Mg2SeSO2 (R3m)

Mg2SeSO2 was modelled from MgSO (R3m; itself made from MgO2 by substitution) by making a 1 + 1 superlattice of S and Se (0001) planes (on the ordered crystal's own axes).

The geometry is from PBEsol (VASP, 520 eV cutoff) under symmetry constraints. Single-point runs followed with r2SCAN (GPAW). Values from the machine-learned potential MACE-MPA-0 follow a separate relaxation.

Computing times, on virtual CPUs of a shared server
Method | k-points | One run
PBEsol (VASP) | 12×12×12 | not given
r2SCAN (GPAW) | 12×12×12 | 48 min on 8 CPUs
MACE-MPA-0 | n/a | under 1 s on 1 CPU
One run is the wall time to compute the 6-atom cell from scratch, at fixed geometry with those k-points, plus any analysis of its bands, orbitals and charges, which differs between methods.

A machine-learned potential finds that this structure, once disturbed, distorts and gains at least 34 meV per atom. The density of states is a broadened average over interpolated bands, and can be 20% or more from the value at the Fermi level itself. The formation energy's elemental references include the S8 molecule.

Property | PBEsol | MACE-MPA-0 | r2SCAN
Formation energy (eV/atom) | −1.211 | −1.295 | n/a
Volume per atom (Å³) | 14.97 | 15.10 | n/a
Density of states within 0.4 eV of E_F (states/eV per atom) | 0.25 | n/a | 0.20

It has no band gap in PBEsol, and the states at the Fermi level are mainly Se p and O p.

At 0 K, MACE-MPA-0 finds it unstable, with imaginary vibration at the zone centre (down to 34i cm⁻¹).

The crystal is trigonal (R3m). Its primitive cell in fractional coordinates:
a, b, c = 3.544, 3.544, 8.507 Å; α, β, γ = 90°, 77.98°, 120°
O 0.5909 0.7954 0.6137
O 0.5801 0.2901 0.1298
Mg 0.9864 0.4932 0.5204
Mg 0.9661 0.983 0.0509
Se 0.4382 0.7191 0.8427
S 0.4383 0.2191 0.3426